Relaxed structures: In6GaSn2

Films of In6GaSn2 with (100) faces were cut to different thicknesses. Each has the bulk's composition, and bare surfaces. Indices refer to the conventional cell of the ordered crystal (C2/m). The in-plane lattice was held at the bulk's, and all atoms relaxed.

The (100) surface of In6GaSn2 (C2/m), 6.2 Å film, relaxed in PBEsol:
9
Lattice="3.459 0 0 0 10.4593 0 0 0 17.3866" pbc="T T F"
In 0 10.049 6.342
In 0 3.967 7.002
Sn 0 7.095 6.992
In 1.729 1.549 8.067
Ga 1.729 8.808 8.693
In 1.729 5.607 9.32
Sn 0 0.061 10.394
In 0 3.189 10.385
In 0 7.566 11.045

The (100) surface of In6GaSn2 (C2/m), 6.2 Å film, relaxed in r2SCAN:
9
Lattice="3.4896 0 0 0 10.5927 0 0 0 17.3866" pbc="T T F"
In 0 10.161 6.309
In 0 4.035 7.004
Sn 0 7.206 7.002
In 1.745 1.546 8.041
Ga 1.745 8.92 8.693
In 1.745 5.702 9.346
Sn 0 0.042 10.384
In 0 3.212 10.382
In 0 7.679 11.078

The (100) surface of In6GaSn2 (C2/m), 18.6 Å film, relaxed in PBEsol:
27
Lattice="3.459 0 0 0 10.4593 0 0 0 29.8019" pbc="T T F"
In 0 3.363 6.615
Sn 0 7.47 6.702
In 0 0.131 6.94
In 1.729 5.417 8.41
Ga 1.729 8.704 8.721
In 1.729 1.96 9.001
In 0 7.083 10.628
Sn 0 10.254 10.602
In 0 3.91 10.816
In 1.729 1.775 12.571
Sn 1.729 5.586 12.998
In 1.729 8.873 13.062
In 0 3.53 14.773
Ga 0 7.156 14.901
In 0 0.323 15.029
In 1.729 5.44 16.74
Sn 1.729 8.727 16.804
In 1.729 2.078 17.231
In 0 10.402 18.986
Sn 0 4.059 19.2
In 0 7.23 19.174
In 1.729 1.893 20.801
Ga 1.729 5.608 21.08
In 1.729 8.895 21.392
In 0 3.723 22.862
Sn 0 6.843 23.1
In 0 0.49 23.187

The (100) surface of In6GaSn2 (C2/m), 18.6 Å film, relaxed in r2SCAN:
27
Lattice="3.4896 0 0 0 10.5927 0 0 0 29.8019" pbc="T T F"
Sn 0 7.667 6.554
In 0 3.185 6.837
In 0 0.084 6.944
In 1.745 5.506 8.144
Ga 1.745 8.672 8.685
In 1.745 1.754 9.2
In 0 6.965 10.462
Sn 0 10.11 10.66
In 0 3.875 10.814
In 1.745 1.625 12.567
Sn 1.745 5.775 12.904
In 1.745 9.055 13.226
In 0 3.558 14.511
Ga 0 7.247 14.901
In 0 0.344 15.29
In 1.745 5.44 16.576
Sn 1.745 8.72 16.898
In 1.745 2.277 17.235
In 0 0.027 18.988
Sn 0 4.385 19.142
In 0 7.53 19.34
In 1.745 2.148 20.602
Ga 1.745 5.823 21.117
In 1.745 8.989 21.657
In 0 3.819 22.858
In 0 0.718 22.964
Sn 0 6.828 23.248
